Computed properties of Zr2TiPt (P4/mmm)

This crystal was derived from Zr2TiNi (P4/mmm) by replacing Ni by Pt.

Method
The geometry is from r2SCAN (VASP, 500 eV cutoff) under symmetry constraints. Single-point runs followed with the hybrid HSE06 (VASP). Values from PBEsol (VASP) and the machine-learned potential PET-OMAD-S follow a separate relaxation.

Computing times, on virtual CPUs of a shared Intel Xeon server
Method | k-points | One run
r2SCAN (VASP) | 12×12×5 | not given
PBEsol (VASP) | 12×12×5 | not given
r2SCAN+rVV10 (VASP) | 12×12×5 | not given
HSE06 (VASP) | 12×12×6 | not given
PET-OMAD-S | n/a | under 1 s on 1 CPU
PBEsol+DMFT (w2dynamics) | 14×14×8 | 6.3 min on 8 CPUs
One run is the wall time to compute the 4-atom cell from scratch, at fixed geometry with those k-points, plus any analysis of its bands, orbitals and charges, which differs between methods. HSE06 (VASP) takes its exact exchange from every second k-point along each axis. DMFT's k-points and times are for primitive cells, which can have fewer atoms, and one run covers its bands and all the iterations of its loop.

A machine-learned potential finds that this structure, once disturbed, distorts and gains at least 10 meV per atom. HSE06 tends to make a metal's bands too wide and its moments too large, so a GGA is often nearer to measurement. The density of states is a broadened average over interpolated bands, and can be 20% or more from the value at the Fermi level itself.

Structure
The crystal is tetragonal, P4/mmm (No. 123), with a = 3.337 Å, c = 6.891 Å. Its sites are Ti 1c (1/2, 1/2, 0); Pt 1d (1/2, 1/2, 1/2); Zr 2g (0, 0, 0.260).

Stability
At 0 K, r2SCAN finds no imaginary vibration at the zone centre, though PET-OMAD-S finds it unstable, with imaginary vibration in a supercell of 16 atoms (down to 122i cm⁻¹).

Properties
Property | Method and value
Formation energy (eV/atom) | r2SCAN gives −0.560, PBEsol gives −0.528
Volume per atom (Å³) | r2SCAN gives 19.18, PBEsol gives 18.59, PET-OMAD-S gives 18.62
Bulk modulus (GPa) | PBEsol gives 141, PET-OMAD-S gives 123
Density of states at E_F (states/eV per atom) | r2SCAN gives 0.89, HSE06 gives 0.69, PBEsol gives 0.95
Shear modulus (GPa) | PBEsol gives 54, PET-OMAD-S gives 39
Debye temperature from elasticity (K) | PBEsol gives 299, PET-OMAD-S gives 256
Highest phonon at Γ (cm⁻¹) | r2SCAN gives 242, PBEsol gives 244, PET-OMAD-S gives 204

It has no band gap in r2SCAN, and the states at the Fermi level are mainly Zr d and Ti d. It has none in HSE06 either. Dynamical mean-field theory (PBEsol+DMFT in w2dynamics; U = 3.7 eV and J = 0.57 eV on Ti d) describes the paramagnet at 600 K. Such results depend on U and J. The paramagnet is a Fermi liquid. It has a mass enhancement of 1.1 and no large unscreened d moment.